Relaxed structures: Sr2CoZnO2Se2

In Sr2CoZnO2Se2, every Sr atom was replaced by Ca, Ba or Pb. Each began in the structure of Sr2CoZnO2Se2, and the atoms and the lattice relaxed within its symmetry.

Sr2CoZnO2Se2 (P3m1), spin-polarized, not the ground state, relaxed in HISS:
{"group": "P3m1", "cell": {"a": 4.015, "c": 11.776}, "sites": [["Co", "1a", 0, 0, 0.2186], ["O", "1a", 0, 0, 0.0606], ["O", "1a", 0, 0, 0.5584], ["Se", "1b", "1/3", "2/3", 0.2957], ["Se", "1c", "2/3", "1/3", 0.798], ["Sr", "1b", "1/3", "2/3", 0.9996], ["Sr", "1c", "2/3", "1/3", 0.4969], ["Zn", "1a", 0, 0, 0.7176]]}

Ca2CoZnO2Se2 (P3m1), spin-polarized, not the ground state, relaxed in PBEsol:
{"group": "P3m1", "cell": {"a": 3.819, "c": 11.257}, "sites": [["Ca", "1b", "1/3", "2/3", 0.0076], ["Ca", "1c", "2/3", "1/3", 0.4934], ["Co", "1a", 0, 0, 0.2201], ["O", "1a", 0, 0, 0.0567], ["O", "1a", 0, 0, 0.5482], ["Se", "1b", "1/3", "2/3", 0.2946], ["Se", "1c", "2/3", "1/3", 0.8083], ["Zn", "1a", 0, 0, 0.7166]]}

Ca2CoZnO2Se2 (P3m1), spin-polarized, not the ground state, relaxed in r2SCAN:
{"group": "P3m1", "cell": {"a": 3.867, "c": 11.402}, "sites": [["Ca", "1b", "1/3", "2/3", 0.0039], ["Ca", "1c", "2/3", "1/3", 0.4957], ["Co", "1a", 0, 0, 0.2183], ["O", "1a", 0, 0, 0.0555], ["O", "1a", 0, 0, 0.5505], ["Se", "1b", "1/3", "2/3", 0.2989], ["Se", "1c", "2/3", "1/3", 0.806], ["Zn", "1a", 0, 0, 0.7166]]}

Ba2CoZnO2Se2 (P3m1), spin-polarized, not the ground state, relaxed in PBEsol:
{"group": "P3m1", "cell": {"a": 4.111, "c": 11.883}, "sites": [["Ba", "1b", "1/3", "2/3", 0.0019], ["Ba", "1c", "2/3", "1/3", 0.4912], ["Co", "1a", 0, 0, 0.2233], ["O", "1a", 0, 0, 0.0705], ["O", "1a", 0, 0, 0.5616], ["Se", "1b", "1/3", "2/3", 0.2839], ["Se", "1c", "2/3", "1/3", 0.7938], ["Zn", "1a", 0, 0, 0.7194]]}

Ba2CoZnO2Se2 (P3m1), spin-polarized, not the ground state, relaxed in r2SCAN:
{"group": "P3m1", "cell": {"a": 4.167, "c": 12.091}, "sites": [["Ba", "1b", "1/3", "2/3", 0.0006], ["Ba", "1c", "2/3", "1/3", 0.4941], ["Co", "1a", 0, 0, 0.2218], ["O", "1a", 0, 0, 0.0694], ["O", "1a", 0, 0, 0.5635], ["Se", "1b", "1/3", "2/3", 0.2858], ["Se", "1c", "2/3", "1/3", 0.7916], ["Zn", "1a", 0, 0, 0.7187]]}

Pb2CoZnO2Se2 (P3m1), spin-polarized, not the ground state, relaxed in PBEsol:
{"group": "P3m1", "cell": {"a": 3.875, "c": 12.152}, "sites": [["Co", "1a", 0, 0, 0.2234], ["O", "1a", 0, 0, 0.0697], ["O", "1a", 0, 0, 0.5618], ["Pb", "1b", "1/3", "2/3", 0.9968], ["Pb", "1c", "2/3", "1/3", 0.4864], ["Se", "1b", "1/3", "2/3", 0.2875], ["Se", "1c", "2/3", "1/3", 0.8004], ["Zn", "1a", 0, 0, 0.7194]]}

Pb2CoZnO2Se2 (P3m1), spin-polarized, not the ground state, relaxed in r2SCAN:
{"group": "P3m1", "cell": {"a": 3.944, "c": 12.239}, "sites": [["Co", "1a", 0, 0, 0.2204], ["O", "1a", 0, 0, 0.0662], ["O", "1a", 0, 0, 0.5627], ["Pb", "1b", "1/3", "2/3", 0.9974], ["Pb", "1c", "2/3", "1/3", 0.4921], ["Se", "1b", "1/3", "2/3", 0.2905], ["Se", "1c", "2/3", "1/3", 0.7965], ["Zn", "1a", 0, 0, 0.7197]]}

Pb2CoZnO2Se2 (P3m1), spin-polarized, not the ground state, relaxed in HISS:
{"group": "P3m1", "cell": {"a": 3.945, "c": 12.26}, "sites": [["Co", "1a", 0, 0, 0.2188], ["O", "1a", 0, 0, 0.0637], ["O", "1a", 0, 0, 0.5633], ["Pb", "1b", "1/3", "2/3", 0.9959], ["Pb", "1c", "2/3", "1/3", 0.4948], ["Se", "1b", "1/3", "2/3", 0.2938], ["Se", "1c", "2/3", "1/3", 0.7958], ["Zn", "1a", 0, 0, 0.7195]]}

Ba2CoZnO2Se2 (P3m1), held on the lattice of Sr2CoZnO2Se2, spin-polarized, relaxed in HSE06:
{"group": "P3m1", "cell": {"a": 4.028, "c": 11.781}, "sites": [["Ba", "1b", "1/3", "2/3", 0.9966], ["Ba", "1c", "2/3", "1/3", 0.4925], ["Co", "1a", 0, 0, 0.2225], ["O", "1a", 0, 0, 0.0667], ["O", "1a", 0, 0, 0.5626], ["Se", "1b", "1/3", "2/3", 0.29], ["Se", "1c", "2/3", "1/3", 0.7939], ["Zn", "1a", 0, 0, 0.7207]]}

Ba2CoZnO2Se2 (P3m1), held on the lattice of Sr2CoZnO2Se2, spin-polarized, relaxed in PBEsol:
{"group": "P3m1", "cell": {"a": 3.975, "c": 11.463}, "sites": [["Ba", "1b", "1/3", "2/3", 0.9984], ["Ba", "1c", "2/3", "1/3", 0.4877], ["Co", "1a", 0, 0, 0.2269], ["O", "1a", 0, 0, 0.0697], ["O", "1a", 0, 0, 0.5606], ["Se", "1b", "1/3", "2/3", 0.2844], ["Se", "1c", "2/3", "1/3", 0.7957], ["Zn", "1a", 0, 0, 0.7221]]}

Ba2CoZnO2Se2 (P3m1), held on the lattice of Sr2CoZnO2Se2, spin-polarized, relaxed in r2SCAN:
{"group": "P3m1", "cell": {"a": 4.025, "c": 11.622}, "sites": [["Ba", "1b", "1/3", "2/3", 0.9969], ["Ba", "1c", "2/3", "1/3", 0.4903], ["Co", "1a", 0, 0, 0.2249], ["O", "1a", 0, 0, 0.0684], ["O", "1a", 0, 0, 0.5623], ["Se", "1b", "1/3", "2/3", 0.2874], ["Se", "1c", "2/3", "1/3", 0.7935], ["Zn", "1a", 0, 0, 0.7217]]}
